Relaxed structures: Ge2SiC

Biaxial strain was applied to Ge2SiC in the (001) plane. Positive strain is tensile. The atoms and the rest of the lattice relaxed, so that the only stress is the imposed one.

Ge2SiC (P-4m2), relaxed in PBE (GPAW):
{"group": "P-4m2", "cell": {"a": 3.606, "c": 5.206}, "sites": [["C", "1d", 0, 0, 0.5], ["Ge", "2g", 0, 0.5, 0.2891], ["Si", "1b", 0.5, 0.5, 0]]}

Ge2SiC (P-4m2), relaxed in r2SCAN+rVV10 (VASP):
{"group": "P-4m2", "cell": {"a": 3.571, "c": 5.15}, "sites": [["C", "1d", 0, 0, 0.5], ["Ge", "2g", 0, 0.5, 0.2883], ["Si", "1b", 0.5, 0.5, 0]]}

Ge2SiC (P-4m2), -3% biaxial strain in the (001) plane, relaxed in r2SCAN (VASP):
{"group": "P-4m2", "cell": {"a": 3.463, "c": 5.245}, "sites": [["C", "1d", 0, 0, 0.5], ["Ge", "2g", 0, 0.5, 0.2891], ["Si", "1b", 0.5, 0.5, 0]]}

Ge2SiC (P-4m2), -3% biaxial strain in the (001) plane, relaxed in PBEsol (Quantum ESPRESSO):
{"group": "P-4m2", "cell": {"a": 3.45, "c": 5.254}, "sites": [["C", "1d", 0, 0, 0.5], ["Ge", "2g", 0, 0.5, 0.2911], ["Si", "1b", 0.5, 0.5, 0]]}

Ge2SiC (P-4m2), -3% biaxial strain in the (001) plane, relaxed in PBE (GPAW):
{"group": "P-4m2", "cell": {"a": 3.497, "c": 5.311}, "sites": [["C", "1d", 0, 0, 0.5], ["Ge", "2g", 0, 0.5, 0.2901], ["Si", "1b", 0.5, 0.5, 0]]}

Ge2SiC (P-4m2), -3% biaxial strain in the (001) plane, relaxed in r2SCAN+rVV10 (VASP):
{"group": "P-4m2", "cell": {"a": 3.464, "c": 5.255}, "sites": [["C", "1d", 0, 0, 0.5], ["Ge", "2g", 0, 0.5, 0.2893], ["Si", "1b", 0.5, 0.5, 0]]}

Ge2SiC (P-4m2), -1.5% biaxial strain in the (001) plane, relaxed in r2SCAN (VASP):
{"group": "P-4m2", "cell": {"a": 3.516, "c": 5.195}, "sites": [["C", "1d", 0, 0, 0.5], ["Ge", "2g", 0, 0.5, 0.2887], ["Si", "1b", 0.5, 0.5, 0]]}

Ge2SiC (P-4m2), -1.5% biaxial strain in the (001) plane, relaxed in PBEsol (Quantum ESPRESSO):
{"group": "P-4m2", "cell": {"a": 3.503, "c": 5.199}, "sites": [["C", "1d", 0, 0, 0.5], ["Ge", "2g", 0, 0.5, 0.2906], ["Si", "1b", 0.5, 0.5, 0]]}

Ge2SiC (P-4m2), -1.5% biaxial strain in the (001) plane, relaxed in PBE (GPAW):
{"group": "P-4m2", "cell": {"a": 3.552, "c": 5.259}, "sites": [["C", "1d", 0, 0, 0.5], ["Ge", "2g", 0, 0.5, 0.2896], ["Si", "1b", 0.5, 0.5, 0]]}

Ge2SiC (P-4m2), -1.5% biaxial strain in the (001) plane, relaxed in r2SCAN+rVV10 (VASP):
{"group": "P-4m2", "cell": {"a": 3.517, "c": 5.202}, "sites": [["C", "1d", 0, 0, 0.5], ["Ge", "2g", 0, 0.5, 0.2888], ["Si", "1b", 0.5, 0.5, 0]]}

Ge2SiC (P-4m2), +1.5% biaxial strain in the (001) plane, relaxed in r2SCAN (VASP):
{"group": "P-4m2", "cell": {"a": 3.623, "c": 5.099}, "sites": [["C", "1d", 0, 0, 0.5], ["Ge", "2g", 0, 0.5, 0.2875], ["Si", "1b", 0.5, 0.5, 0]]}

Ge2SiC (P-4m2), +1.5% biaxial strain in the (001) plane, relaxed in PBEsol (Quantum ESPRESSO):
{"group": "P-4m2", "cell": {"a": 3.61, "c": 5.092}, "sites": [["C", "1d", 0, 0, 0.5], ["Ge", "2g", 0, 0.5, 0.2896], ["Si", "1b", 0.5, 0.5, 0]]}

Ge2SiC (P-4m2), +1.5% biaxial strain in the (001) plane, relaxed in PBE (GPAW):
{"group": "P-4m2", "cell": {"a": 3.66, "c": 5.155}, "sites": [["C", "1d", 0, 0, 0.5], ["Ge", "2g", 0, 0.5, 0.2887], ["Si", "1b", 0.5, 0.5, 0]]}

Ge2SiC (P-4m2), +1.5% biaxial strain in the (001) plane, relaxed in r2SCAN+rVV10 (VASP):
{"group": "P-4m2", "cell": {"a": 3.624, "c": 5.099}, "sites": [["C", "1d", 0, 0, 0.5], ["Ge", "2g", 0, 0.5, 0.2878], ["Si", "1b", 0.5, 0.5, 0]]}

Ge2SiC (P-4m2), +3% biaxial strain in the (001) plane, relaxed in r2SCAN (VASP):
{"group": "P-4m2", "cell": {"a": 3.677, "c": 5.05}, "sites": [["C", "1d", 0, 0, 0.5], ["Ge", "2g", 0, 0.5, 0.2869], ["Si", "1b", 0.5, 0.5, 0]]}

Ge2SiC (P-4m2), +3% biaxial strain in the (001) plane, relaxed in PBEsol (Quantum ESPRESSO):
{"group": "P-4m2", "cell": {"a": 3.663, "c": 5.037}, "sites": [["C", "1d", 0, 0, 0.5], ["Ge", "2g", 0, 0.5, 0.2892], ["Si", "1b", 0.5, 0.5, 0]]}

Ge2SiC (P-4m2), +3% biaxial strain in the (001) plane, relaxed in PBE (GPAW):
{"group": "P-4m2", "cell": {"a": 3.714, "c": 5.103}, "sites": [["C", "1d", 0, 0, 0.5], ["Ge", "2g", 0, 0.5, 0.2882], ["Si", "1b", 0.5, 0.5, 0]]}

Ge2SiC (P-4m2), +3% biaxial strain in the (001) plane, relaxed in r2SCAN+rVV10 (VASP):
{"group": "P-4m2", "cell": {"a": 3.678, "c": 5.046}, "sites": [["C", "1d", 0, 0, 0.5], ["Ge", "2g", 0, 0.5, 0.2873], ["Si", "1b", 0.5, 0.5, 0]]}

Ge2SiC (P-4m2), +3% biaxial strain in the (001) plane, other dimensions held, relaxed in r2SCAN (VASP):
{"group": "P-4m2", "cell": {"a": 3.677, "c": 5.147}, "sites": [["C", "1d", 0, 0, 0.5], ["Ge", "2g", 0, 0.5, 0.2865], ["Si", "1b", 0.5, 0.5, 0]]}

Ge2SiC (P-4m2), +3% biaxial strain in the (001) plane, other dimensions held, relaxed in PBEsol (Quantum ESPRESSO):
{"group": "P-4m2", "cell": {"a": 3.663, "c": 5.145}, "sites": [["C", "1d", 0, 0, 0.5], ["Ge", "2g", 0, 0.5, 0.2887], ["Si", "1b", 0.5, 0.5, 0]]}

Ge2SiC (P-4m2), +3% biaxial strain in the (001) plane, other dimensions held, relaxed in PBE (GPAW):
{"group": "P-4m2", "cell": {"a": 3.714, "c": 5.207}, "sites": [["C", "1d", 0, 0, 0.5], ["Ge", "2g", 0, 0.5, 0.2877], ["Si", "1b", 0.5, 0.5, 0]]}

Ge2SiC (P-4m2), +3% biaxial strain in the (001) plane, other dimensions held, relaxed in r2SCAN+rVV10 (VASP):
{"group": "P-4m2", "cell": {"a": 3.678, "c": 5.15}, "sites": [["C", "1d", 0, 0, 0.5], ["Ge", "2g", 0, 0.5, 0.2868], ["Si", "1b", 0.5, 0.5, 0]]}
